Relaxed structures: MoCo5PtAl

One point defect at a time was put into MoCo5PtAl: Co vacancy (site 3 of 3); Co-on-Mo antisite. The perfect cell has 32 atoms. Its lattice was held, and the atoms relaxed.

A neutral Co vacancy (site 3 of 3) in MoCo5PtAl (Amm2), 32-atom cell, spin-polarized, relaxed in PBEsol:
31
Lattice="-4.0617 5.2477 0 4.0617 5.2477 0 0 0 -8.7958" pbc="T T T"
Co -2.035 3.91 -8.08
Co 2.035 3.91 -8.08
Co -2.027 6.599 -8.094
Co 2.027 6.599 -8.094
Pt 0 0.006 -7.374
Mo 0 2.634 -7.323
Pt 0 5.255 -7.348
Mo 0 7.888 -7.298
Al -2.12 5.194 -5.8
Al 2.12 5.194 -5.8
Co -2.004 7.865 -5.769
Co 2.004 7.865 -5.769
Co 0 1.43 -5.154
Co 0 6.553 -5.166
Co 0 3.946 -5.138
Co -2.022 3.951 -3.698
Co 2.022 3.951 -3.698
Co -2.029 6.504 -3.708
Co 2.029 6.504 -3.708
Pt 0 2.615 -2.954
Pt 0 7.883 -3.027
Mo 0 10.471 -2.971
Mo 0 5.241 -2.923
Al -2.036 2.634 -1.42
Al 2.036 2.634 -1.42
Co -2.03 5.257 -1.397
Co 2.03 5.257 -1.397
Co 0 1.272 -0.772
Co 0 9.201 -0.75
Co 0 3.971 -0.735
Co 0 6.575 -0.73

A neutral Co-on-Mo antisite in MoCo5PtAl (Amm2), 32-atom cell, spin-polarized, relaxed in PBEsol:
{"group": "Cmm2", "cell": {"a": 8.123, "b": 10.495, "c": 8.796}, "sites": [["Al", "4c", 0.25, 0.25, 0.1608], ["Al", "4d", 0.2484, 0.5, 0.665], ["Co", "2a", 0, 0, 0.3334], ["Co", "4c", 0.25, 0.25, 0.6585], ["Co", "4d", 0.2459, 0, 0.1616], ["Co", "4e", 0, 0.1215, 0.0868], ["Co", "4e", 0, 0.1236, 0.5804], ["Co", "4e", 0, 0.3728, 0.5818], ["Co", "4e", 0, 0.3789, 0.0845], ["Co", "8f", 0.2487, 0.1184, 0.4203], ["Co", "8f", 0.2499, 0.1284, 0.9208], ["Mo", "2b", 0, 0.5, 0.3325], ["Mo", "4e", 0, 0.2494, 0.8329], ["Pt", "2a", 0, 0, 0.8374], ["Pt", "2b", 0, 0.5, 0.8372], ["Pt", "4e", 0, 0.2469, 0.3352]]}
